Relaxed structures: CSi3

In CSi3, one Si atom in 24 (site 6 of 6) was replaced by B, P or As. All runs used one cell of 32 atoms, in which the atoms and the lattice relaxed.

CSi3 (P3m1), relaxed in PBE (VASP):
{"group": "P3m1", "cell": {"a": 3.425, "c": 11.73}, "sites": [["C", "1b", "1/3", "2/3", 0.1973], ["C", "1c", "2/3", "1/3", 0.9864], ["Si", "1b", "1/3", "2/3", 0.0341], ["Si", "1b", "1/3", "2/3", 0.5352], ["Si", "1b", "1/3", "2/3", 0.7332], ["Si", "1c", "2/3", "1/3", 0.2446], ["Si", "1c", "2/3", "1/3", 0.4462], ["Si", "1c", "2/3", "1/3", 0.823]]}

B substituting for Si (site 6 of 6) in CSi3 (P3m1), 1 in 24, relaxed in PBE (VASP):
{"group": "P3m1", "cell": {"a": 6.755, "c": 11.617}, "sites": [["B", "1a", 0, 0, 0.7467], ["C", "1a", 0, 0, 0.1956], ["C", "1c", "2/3", "1/3", 0.9838], ["C", "3d", 0.0009, 0.5004, 0.1972], ["C", "3d", 0.1656, 0.3311, 0.9821], ["Si", "1a", 0, 0, 0.0326], ["Si", "1a", 0, 0, 0.5718], ["Si", "1c", "2/3", "1/3", 0.2446], ["Si", "1c", "2/3", "1/3", 0.4461], ["Si", "1c", "2/3", "1/3", 0.8189], ["Si", "3d", 0.0014, 0.5007, 0.0309], ["Si", "3d", 0.0066, 0.5033, 0.533], ["Si", "3d", 0.0077, 0.5038, 0.7312], ["Si", "3d", 0.1523, 0.3046, 0.8159], ["Si", "3d", 0.1533, 0.3066, 0.4502], ["Si", "3d", 0.1648, 0.3295, 0.246]]}

As substituting for Si (site 6 of 6) in CSi3 (P3m1), 1 in 24, relaxed in PBE (VASP):
32
Lattice="3.4412 5.9569 0.0011 -6.8767 -0.0033 -0.0014 0.0024 0.0009 11.7201" pbc="T T T"
Si -5.159 0.984 0.4
Si -1.722 0.989 0.399
Si -3.434 3.969 0.4
Si -0.003 3.969 0.401
C -5.16 0.992 2.31
C -1.724 0.989 2.314
C -3.441 3.966 2.31
C 0.002 3.966 2.311
Si -1.715 4.961 2.85
Si -3.449 1.989 2.867
Si -0.001 1.982 2.864
Si 1.719 4.954 2.867
Si -0.028 1.946 5.23
Si -3.522 2.062 5.235
Si 1.73 4.906 5.237
Si -1.641 4.973 5.207
Si -1.807 0.976 6.158
Si -5.18 0.979 6.275
Si 0.017 3.92 6.28
Si -3.367 4.036 6.279
Si -5.149 0.946 8.594
As -1.664 0.998 8.58
Si -3.457 3.948 8.594
Si -0.073 4.023 8.596
Si -3.47 1.978 9.646
Si 1.693 4.902 9.648
Si 0.096 2.058 9.655
Si -1.785 4.955 9.684
C -3.433 1.98 11.552
C -0.001 1.982 11.556
C -1.716 4.961 11.586
C 1.721 4.966 11.553
